Relaxed structures: HfZrN2

A uniaxial stress strained HfZrN2 along [11-20]. Positive strain is tensile. The atoms and the rest of the lattice relaxed, so that the only stress is the imposed one.

HfZrN2 (P-3m1), -1.5% uniaxial strain along [11-20], relaxed in r2SCAN (VASP):
{"group": "C2/m", "cell": {"a": 5.493, "b": 3.113, "c": 10.931, "beta": 90.0}, "sites": [["Hf", "4i", 0.166, 0.5, 0.124], ["N", "2a", 0, 0, 0], ["N", "2c", 0, 0, 0.5], ["N", "4i", 0.0001, 0, 0.7541], ["Zr", "4i", 0.1664, 0.5, 0.6261]]}

HfZrN2 (P-3m1), -1.5% uniaxial strain along [11-20], relaxed in LDA (VASP):
{"group": "C2/m", "cell": {"a": 5.429, "b": 3.077, "c": 10.797, "beta": 90.0}, "sites": [["Hf", "4i", 0.1665, 0.5, 0.124], ["N", "2a", 0, 0, 0], ["N", "2c", 0, 0, 0.5], ["N", "4i", 0.0001, 0, 0.7537], ["Zr", "4i", 0.1668, 0.5, 0.6261]]}

HfZrN2 (P-3m1), -0.75% uniaxial strain along [11-20], relaxed in r2SCAN (VASP):
{"group": "C2/m", "cell": {"a": 5.483, "b": 3.136, "c": 10.916, "beta": 90.0}, "sites": [["Hf", "4i", 0.1663, 0.5, 0.124], ["N", "2a", 0, 0, 0], ["N", "2c", 0, 0, 0.5], ["N", "4i", 0.0001, 0, 0.754], ["Zr", "4i", 0.1665, 0.5, 0.6261]]}

HfZrN2 (P-3m1), -0.75% uniaxial strain along [11-20], relaxed in LDA (VASP):
{"group": "C2/m", "cell": {"a": 5.42, "b": 3.1, "c": 10.779, "beta": 90.0}, "sites": [["Hf", "4i", 0.1666, 0.5, 0.124], ["N", "2a", 0, 0, 0], ["N", "2c", 0, 0, 0.5], ["N", "4i", 0.0001, 0, 0.7536], ["Zr", "4i", 0.1667, 0.5, 0.626]]}

HfZrN2 (P-3m1), +0.75% uniaxial strain along [11-20], relaxed in r2SCAN (VASP):
{"group": "C2/m", "cell": {"a": 5.463, "b": 3.184, "c": 10.89, "beta": 90.0}, "sites": [["Hf", "4i", 0.1671, 0.5, 0.876], ["N", "2a", 0, 0, 0], ["N", "2c", 0, 0, 0.5], ["N", "4i", 0.0001, 0, 0.754], ["Zr", "4i", 0.1668, 0.5, 0.374]]}

HfZrN2 (P-3m1), +0.75% uniaxial strain along [11-20], relaxed in LDA (VASP):
{"group": "C2/m", "cell": {"a": 5.4, "b": 3.147, "c": 10.747, "beta": 90.0}, "sites": [["Hf", "4i", 0.1668, 0.5, 0.876], ["N", "2a", 0, 0, 0], ["N", "2c", 0, 0, 0.5], ["N", "4i", 0.0001, 0, 0.7536], ["Zr", "4i", 0.1666, 0.5, 0.374]]}

HfZrN2 (P-3m1), +1.5% uniaxial strain along [11-20], relaxed in r2SCAN (VASP):
{"group": "C2/m", "cell": {"a": 5.453, "b": 3.208, "c": 10.878, "beta": 90.0}, "sites": [["Hf", "4i", 0.1675, 0.5, 0.876], ["N", "2a", 0, 0, 0], ["N", "2c", 0, 0, 0.5], ["N", "4i", 0.0002, 0, 0.7539], ["Zr", "4i", 0.167, 0.5, 0.374]]}

HfZrN2 (P-3m1), +1.5% uniaxial strain along [11-20], relaxed in LDA (VASP):
{"group": "C2/m", "cell": {"a": 5.39, "b": 3.17, "c": 10.734, "beta": 90.0}, "sites": [["Hf", "4i", 0.167, 0.5, 0.876], ["N", "2a", 0, 0, 0], ["N", "2c", 0, 0, 0.5], ["N", "4i", 0.0001, 0, 0.7535], ["Zr", "4i", 0.1666, 0.5, 0.374]]}

HfZrN2 (P-3m1), +1.5% uniaxial strain along [11-20], other dimensions held, relaxed in r2SCAN (VASP):
{"group": "C2/m", "cell": {"a": 5.473, "b": 3.208, "c": 10.902, "beta": 90.0}, "sites": [["Hf", "4i", 0.1674, 0.5, 0.124], ["N", "2a", 0, 0, 0], ["N", "2c", 0, 0, 0.5], ["N", "4i", 0.0001, 0, 0.246], ["Zr", "4i", 0.167, 0.5, 0.626]]}

HfZrN2 (P-3m1), +1.5% uniaxial strain along [11-20], other dimensions held, relaxed in LDA (VASP):
{"group": "C2/m", "cell": {"a": 5.41, "b": 3.17, "c": 10.762, "beta": 90.0}, "sites": [["Hf", "4i", 0.167, 0.5, 0.124], ["N", "2a", 0, 0, 0], ["N", "2c", 0, 0, 0.5], ["N", "4i", 0.0001, 0, 0.2464], ["Zr", "4i", 0.1667, 0.5, 0.626]]}
